Relaxed structures: IrPdSi2

In IrPdSi2, every Ir atom was replaced by Co or Ru. Each began in the structure of IrPdSi2, and the atoms and the lattice relaxed within its symmetry.

IrPdSi2 (Pmc21), relaxed in optB86b-vdW (VASP):
{"group": "Pmc2_1", "cell": {"a": 3.501, "b": 6.109, "c": 5.484}, "sites": [["Ir", "2a", 0, 0.0519, 0.9995], ["Pd", "2b", 0.5, 0.4464, 0.9971], ["Si", "2a", 0, 0.3193, 0.6756], ["Si", "2b", 0.5, 0.1641, 0.3147]]}

IrPdSi2 (Pmc21), relaxed in r2SCAN+rVV10 (our DFT code):
{"group": "Pmc2_1", "cell": {"a": 3.471, "b": 6.086, "c": 5.453}, "sites": [["Ir", "2a", 0, 0.0517, 0.9987], ["Pd", "2b", 0.5, 0.447, 0.998], ["Si", "2a", 0, 0.317, 0.6742], ["Si", "2b", 0.5, 0.1649, 0.316]]}

IrPdSi2 (Pmc21), relaxed in TM (VASP):
{"group": "Pmc2_1", "cell": {"a": 3.424, "b": 6.108, "c": 5.455}, "sites": [["Ir", "2a", 0, 0.0552, 0.0024], ["Pd", "2b", 0.5, 0.4458, 0.9943], ["Si", "2a", 0, 0.3151, 0.6716], ["Si", "2b", 0.5, 0.1678, 0.3186]]}

IrPdSi2 (Pmc21), relaxed in HSE06 (our DFT code):
{"group": "Pmc2_1", "cell": {"a": 3.469, "b": 6.075, "c": 5.454}, "sites": [["Ir", "2a", 0, 0.0495, 0.9973], ["Pd", "2b", 0.5, 0.4446, 0.9984], ["Si", "2a", 0, 0.3178, 0.6756], ["Si", "2b", 0.5, 0.1636, 0.3156]]}

IrPdSi2 (Pmc21), relaxed in HISS (our DFT code):
{"group": "Pmc2_1", "cell": {"a": 3.449, "b": 6.06, "c": 5.441}, "sites": [["Ir", "2a", 0, 0.0487, 0.9965], ["Pd", "2b", 0.5, 0.4438, 0.9988], ["Si", "2a", 0, 0.3167, 0.6749], ["Si", "2b", 0.5, 0.1643, 0.3168]]}

CoPdSi2 (Pmc21), relaxed in optB86b-vdW (VASP):
{"group": "Pmc2_1", "cell": {"a": 3.257, "b": 6.028, "c": 5.361}, "sites": [["Co", "2a", 0, 0.0507, 0.0022], ["Pd", "2b", 0.5, 0.437, 0.9976], ["Si", "2a", 0, 0.2968, 0.6755], ["Si", "2b", 0.5, 0.1508, 0.3115]]}

CoPdSi2 (Pmc21), relaxed in r2SCAN+rVV10 (our DFT code):
{"group": "Pmc2_1", "cell": {"a": 3.255, "b": 5.989, "c": 5.308}, "sites": [["Co", "2a", 0, 0.0493, 0.0017], ["Pd", "2b", 0.5, 0.4363, 0.9972], ["Si", "2a", 0, 0.2968, 0.6741], ["Si", "2b", 0.5, 0.1512, 0.3139]]}

CoPdSi2 (Pmc21), relaxed in HSE06 (our DFT code):
{"group": "Pmc2_1", "cell": {"a": 3.308, "b": 5.941, "c": 5.248}, "sites": [["Co", "2a", 0, 0.0443, 0.0011], ["Pd", "2b", 0.5, 0.4323, 0.9967], ["Si", "2a", 0, 0.3008, 0.6749], ["Si", "2b", 0.5, 0.147, 0.3142]]}

CoPdSi2 (Pmc21), relaxed in HISS (our DFT code):
{"group": "Pmc2_1", "cell": {"a": 3.281, "b": 5.921, "c": 5.231}, "sites": [["Co", "2a", 0, 0.0437, 0.0007], ["Pd", "2b", 0.5, 0.4316, 0.9968], ["Si", "2a", 0, 0.2992, 0.6745], ["Si", "2b", 0.5, 0.1471, 0.3149]]}

RuPdSi2 (Pmc21), relaxed in r2SCAN (our DFT code):
{"group": "Pmc2_1", "cell": {"a": 3.106, "b": 6.389, "c": 5.635}, "sites": [["Pd", "2b", 0.5, 0.4541, 0.999], ["Ru", "2a", 0, 0.0559, 0.0015], ["Si", "2a", 0, 0.295, 0.6752], ["Si", "2b", 0.5, 0.1793, 0.3112]]}

RuPdSi2 (Pmc21), relaxed in PBEsol (our DFT code):
{"group": "Pmc2_1", "cell": {"a": 3.082, "b": 6.364, "c": 5.628}, "sites": [["Pd", "2b", 0.5, 0.4522, 0.9971], ["Ru", "2a", 0, 0.0558, 0.0023], ["Si", "2a", 0, 0.2957, 0.6768], ["Si", "2b", 0.5, 0.1808, 0.3106]]}

RuPdSi2 (Pmc21), relaxed in optB86b-vdW (VASP):
{"group": "Pmc2_1", "cell": {"a": 3.112, "b": 6.403, "c": 5.663}, "sites": [["Pd", "2b", 0.5, 0.4527, 0.9979], ["Ru", "2a", 0, 0.0558, 0.0019], ["Si", "2a", 0, 0.296, 0.6768], ["Si", "2b", 0.5, 0.1803, 0.3103]]}

RuPdSi2 (Pmc21), relaxed in r2SCAN+rVV10 (our DFT code):
{"group": "Pmc2_1", "cell": {"a": 3.094, "b": 6.377, "c": 5.627}, "sites": [["Pd", "2b", 0.5, 0.4536, 0.9984], ["Ru", "2a", 0, 0.0561, 0.0018], ["Si", "2a", 0, 0.2952, 0.6753], ["Si", "2b", 0.5, 0.1798, 0.3114]]}

RuPdSi2 (Pmc21), relaxed in TM (VASP):
{"group": "Pmc2_1", "cell": {"a": 3.054, "b": 6.402, "c": 5.637}, "sites": [["Pd", "2b", 0.5, 0.4524, 0.996], ["Ru", "2a", 0, 0.0573, 0.0031], ["Si", "2a", 0, 0.2934, 0.6747], ["Si", "2b", 0.5, 0.1827, 0.3131]]}

RuPdSi2 (Pmc21), relaxed in HSE06 (our DFT code):
{"group": "Pmc2_1", "cell": {"a": 3.077, "b": 6.381, "c": 5.624}, "sites": [["Pd", "2b", 0.5, 0.4539, 0.0003], ["Ru", "2a", 0, 0.0538, 0.0005], ["Si", "2a", 0, 0.2943, 0.6772], ["Si", "2b", 0.5, 0.1788, 0.3089]]}

RuPdSi2 (Pmc21), relaxed in HISS (our DFT code):
{"group": "Pmc2_1", "cell": {"a": 3.058, "b": 6.365, "c": 5.608}, "sites": [["Pd", "2b", 0.5, 0.4539, 0.0005], ["Ru", "2a", 0, 0.0534, 0.0006], ["Si", "2a", 0, 0.2937, 0.6767], ["Si", "2b", 0.5, 0.1784, 0.3091]]}

CoPdSi2 (Pmc21), held on the lattice of IrPdSi2, relaxed in r2SCAN (our DFT code):
{"group": "Pmc2_1", "cell": {"a": 3.484, "b": 6.1, "c": 5.463}, "sites": [["Co", "2a", 0, 0.0395, 0.995], ["Pd", "2b", 0.5, 0.4352, 0.001], ["Si", "2a", 0, 0.3025, 0.6788], ["Si", "2b", 0.5, 0.1479, 0.3121]]}

CoPdSi2 (Pmc21), held on the lattice of IrPdSi2, relaxed in PBEsol (our DFT code):
{"group": "Pmc2_1", "cell": {"a": 3.476, "b": 6.064, "c": 5.439}, "sites": [["Co", "2a", 0, 0.0429, 0.9983], ["Pd", "2b", 0.5, 0.4353, 0.9999], ["Si", "2a", 0, 0.3042, 0.6794], ["Si", "2b", 0.5, 0.1447, 0.3092]]}

CoPdSi2 (Pmc21), held on the lattice of IrPdSi2, relaxed in optB86b-vdW (VASP):
{"group": "Pmc2_1", "cell": {"a": 3.5, "b": 6.109, "c": 5.484}, "sites": [["Co", "2a", 0, 0.0418, 0.9973], ["Pd", "2b", 0.5, 0.4353, 0.0007], ["Si", "2a", 0, 0.3044, 0.6804], ["Si", "2b", 0.5, 0.1449, 0.3085]]}

CoPdSi2 (Pmc21), held on the lattice of IrPdSi2, relaxed in r2SCAN+rVV10 (our DFT code):
{"group": "Pmc2_1", "cell": {"a": 3.472, "b": 6.085, "c": 5.452}, "sites": [["Co", "2a", 0, 0.0406, 0.9957], ["Pd", "2b", 0.5, 0.4352, 0.0005], ["Si", "2a", 0, 0.3026, 0.6785], ["Si", "2b", 0.5, 0.1479, 0.3121]]}

CoPdSi2 (Pmc21), held on the lattice of IrPdSi2, relaxed in HSE06 (our DFT code):
{"group": "Pmc2_1", "cell": {"a": 3.469, "b": 6.076, "c": 5.454}, "sites": [["Co", "2a", 0, 0.0364, 0.9945], ["Pd", "2b", 0.5, 0.4299, 0.9998], ["Si", "2a", 0, 0.3036, 0.6795], ["Si", "2b", 0.5, 0.1469, 0.3131]]}

CoPdSi2 (Pmc21), held on the lattice of IrPdSi2, relaxed in HISS (our DFT code):
{"group": "Pmc2_1", "cell": {"a": 3.448, "b": 6.062, "c": 5.441}, "sites": [["Co", "2a", 0, 0.0354, 0.9938], ["Pd", "2b", 0.5, 0.4286, 0.9997], ["Si", "2a", 0, 0.3018, 0.6789], ["Si", "2b", 0.5, 0.1473, 0.3145]]}
